Relaxed structures: In4SeS3

The S and Se atoms of In4SeS3 were arranged in different patterns on the sites that they share. All patterns used one cell of 16 atoms with 8 of these sites, and the atoms and the lattice relaxed.

In4SeS3 (P3m1), relaxed in r2SCAN+D3(BJ) (VASP):
{"group": "P3m1", "cell": {"a": 3.908, "c": 16.478}, "sites": [["In", "1b", "1/3", "2/3", 0.1683], ["In", "1b", "1/3", "2/3", 0.3377], ["In", "1c", "2/3", "1/3", 0.6598], ["In", "1c", "2/3", "1/3", 0.8289], ["S", "1b", "1/3", "2/3", 0.5904], ["S", "1c", "2/3", "1/3", 0.0986], ["S", "1c", "2/3", "1/3", 0.407], ["Se", "1b", "1/3", "2/3", 0.9093]]}

In4SeS3 (P3m1), relaxed in PBE+D3(BJ) (GPAW):
{"group": "P3m1", "cell": {"a": 3.907, "c": 16.267}, "sites": [["In", "1a", 0, 0, 0.6616], ["In", "1a", 0, 0, 0.8331], ["In", "1b", "1/3", "2/3", 0.1699], ["In", "1b", "1/3", "2/3", 0.3409], ["S", "1a", 0, 0, 0.4124], ["S", "1b", "1/3", "2/3", 0.5904], ["S", "1b", "1/3", "2/3", 0.9048], ["Se", "1a", 0, 0, 0.087]]}

In4SeS3 (P-6m2), relaxed in PBE+D3(BJ) (GPAW):
{"group": "P-6m2", "cell": {"a": 3.907, "c": 32.527}, "sites": [["In", "2g", 0, 0, 0.0429], ["In", "2g", 0, 0, 0.4571], ["In", "2h", "1/3", "2/3", 0.2032], ["In", "2h", "1/3", "2/3", 0.2888], ["S", "2g", 0, 0, 0.1676], ["S", "2h", "1/3", "2/3", 0.0786], ["S", "2h", "1/3", "2/3", 0.4213], ["Se", "2g", 0, 0, 0.3302]]}

In4SeS3 (P-3m1), P-3m1 order with 17% unlike pairs, relaxed in PBE+D3(BJ) (GPAW):
{"group": "P-3m1", "cell": {"a": 3.907, "c": 32.53}, "sites": [["In", "2d", "1/3", "2/3", 0.3343], ["In", "2d", "1/3", "2/3", 0.4198], ["In", "2d", "1/3", "2/3", 0.8341], ["In", "2d", "1/3", "2/3", 0.9198], ["S", "2d", "1/3", "2/3", 0.0445], ["S", "2d", "1/3", "2/3", 0.2017], ["S", "2d", "1/3", "2/3", 0.5445], ["Se", "2d", "1/3", "2/3", 0.7072]]}

In4SeS3 (P-3m1), P-3m1 order with 0% unlike pairs, relaxed in r2SCAN+D3(BJ) (VASP):
{"group": "P-3m1", "cell": {"a": 3.908, "c": 32.928}, "sites": [["In", "2d", "1/3", "2/3", 0.0807], ["In", "2d", "1/3", "2/3", 0.1654], ["In", "2d", "1/3", "2/3", 0.5887], ["In", "2d", "1/3", "2/3", 0.6734], ["S", "2d", "1/3", "2/3", 0.2919], ["S", "2d", "1/3", "2/3", 0.7998], ["S", "2d", "1/3", "2/3", 0.9541], ["Se", "2d", "1/3", "2/3", 0.4516]]}

In4SeS3 (P-3m1), P-3m1 order with 0% unlike pairs, relaxed in PBE+D3(BJ) (GPAW):
{"group": "P-3m1", "cell": {"a": 3.907, "c": 32.508}, "sites": [["In", "2d", "1/3", "2/3", 0.0802], ["In", "2d", "1/3", "2/3", 0.166], ["In", "2d", "1/3", "2/3", 0.5879], ["In", "2d", "1/3", "2/3", 0.6735], ["S", "2d", "1/3", "2/3", 0.2908], ["S", "2d", "1/3", "2/3", 0.7983], ["S", "2d", "1/3", "2/3", 0.9555], ["Se", "2d", "1/3", "2/3", 0.4537]]}
